Relaxed structures: NbMoS3Se

Sheets with different numbers of (001) layers were taken from layered NbMoS3Se, stacked as in the bulk. Indices refer to the conventional cell of the ordered crystal (Pm). Each sheet stands free in vacuum, and its atoms and in-plane lattice relaxed.

NbMoS3Se (Pm), relaxed in r2SCAN+D3(BJ):
{"group": "Pm", "cell": {"a": 5.704, "b": 3.294, "c": 6.392, "beta": 107.56}, "sites": [["Mo", "1a", 0.998, 0, 0.9947], ["Nb", "1b", 0.4964, 0.5, 0.9919], ["S", "1a", 0.2417, 0, 0.7451], ["S", "1b", 0.7538, 0.5, 0.7452], ["S", "1b", 0.9198, 0.5, 0.2437], ["Se", "1a", 0.4223, 0, 0.2752]]}

NbMoS3Se (Pm), relaxed in rVV10:
{"group": "Pm", "cell": {"a": 5.782, "b": 3.339, "c": 6.451, "beta": 107.6}, "sites": [["Mo", "1b", 0.9971, 0.5, 0.9944], ["Nb", "1a", 0.4973, 0, 0.9915], ["S", "1a", 0.7531, 0, 0.743], ["S", "1a", 0.9199, 0, 0.2454], ["S", "1b", 0.2415, 0.5, 0.7439], ["Se", "1b", 0.4231, 0.5, 0.2777]]}

A sheet of NbMoS3Se (Pm), 1 layer, relaxed in r2SCAN+D3(BJ):
6
Lattice="5.717 0.0003 0 -0.0002 3.3025 0 0 0 16.2869" pbc="T T F"
S 1.878 0 6.536
S 4.799 1.652 6.517
Mo 5.715 0 8.044
Nb 2.854 1.651 8.037
S 4.79 1.652 9.557
Se 1.879 0 9.764

A sheet of NbMoS3Se (Pm), 1 layer, relaxed in rVV10:
6
Lattice="5.7843 0.0003 0 -0.0002 3.3424 0 0 0 16.2869" pbc="T T F"
S 1.901 0 6.516
S 4.855 1.671 6.49
Mo 5.777 0 8.042
Nb 2.892 1.671 8.033
S 4.845 1.671 9.58
Se 1.903 0 9.793

A sheet of NbMoS3Se (Pm), 2 layers, relaxed in r2SCAN+D3(BJ):
12
Lattice="5.7119 0.0003 0 -0.0002 3.2982 0 0 0 22.4348" pbc="T T F"
S 4.797 1.649 6.536
S 1.872 3.298 6.549
Nb 2.852 1.649 8.052
Mo 5.707 3.298 8.068
S 4.783 1.649 9.58
Se 1.879 3.298 9.772
S 2.872 1.649 12.656
S 5.663 3.298 12.662
Nb 0.927 1.649 14.164
Mo 3.788 3.298 14.172
S 2.862 1.649 15.691
Se 5.667 3.298 15.896

A sheet of NbMoS3Se (Pm), 2 layers, relaxed in rVV10:
12
Lattice="5.7834 0.0003 0 -0.0002 3.3409 0 0 0 22.4348" pbc="T T F"
S 4.853 1.67 6.482
S 1.892 3.341 6.502
Nb 2.889 1.67 8.02
Mo 5.77 3.341 8.039
S 4.837 1.67 9.576
Se 1.9 3.341 9.775
S 5.738 0 12.668
S 2.911 1.67 12.656
Mo 3.836 0 14.197
Nb 0.947 1.67 14.188
S 2.9 1.67 15.74
Se 5.742 0 15.953

A sheet of NbMoS3Se (Pm), 4 layers, relaxed in r2SCAN+D3(BJ):
24
Lattice="5.7086 0.0003 0 -0.0002 3.2964 0 0 0 34.7306" pbc="T T F"
S 4.784 1.647 6.577
S 1.861 3.295 6.59
Nb 2.84 1.647 8.094
Mo 5.694 3.296 8.11
S 4.77 1.647 9.622
Se 1.868 3.295 9.815
S 2.867 1.647 12.697
S 5.65 3.296 12.7
Nb 0.923 1.647 14.201
Mo 3.778 3.296 14.218
S 2.853 1.647 15.734
Se 5.66 3.296 15.925
S 0.952 1.647 18.801
S 3.736 3.296 18.803
Nb 4.717 1.647 20.304
Mo 1.864 3.295 20.32
S 0.939 1.647 21.838
Se 3.745 3.296 22.029
S 4.744 1.647 24.91
S 1.826 3.295 24.915
Nb 2.801 1.647 26.418
Mo 5.662 3.296 26.425
S 4.736 1.647 27.946
Se 1.829 3.295 28.152

A sheet of NbMoS3Se (Pm), 4 layers, relaxed in rVV10:
24
Lattice="5.7834 0.0003 0 -0.0002 3.3406 0 0 0 34.7306" pbc="T T F"
S 4.847 1.669 6.478
S 1.886 3.34 6.499
Nb 2.883 1.669 8.017
Mo 5.764 3.34 8.037
S 4.831 1.669 9.573
Se 1.894 3.34 9.772
S 2.904 1.669 12.646
S 5.726 3.34 12.654
Nb 0.94 1.669 14.174
Mo 3.824 3.34 14.192
S 2.889 1.669 15.733
Se 5.736 3.34 15.931
S 0.963 1.669 18.798
S 3.786 3.34 18.805
Nb 4.783 1.67 20.325
Mo 1.884 3.34 20.342
S 0.949 1.669 21.885
Se 3.795 3.34 22.083
S 4.805 1.67 24.956
S 1.851 3.34 24.967
Nb 2.843 1.669 26.488
Mo 5.732 3.34 26.496
S 4.796 1.67 28.041
Se 1.854 3.34 28.254
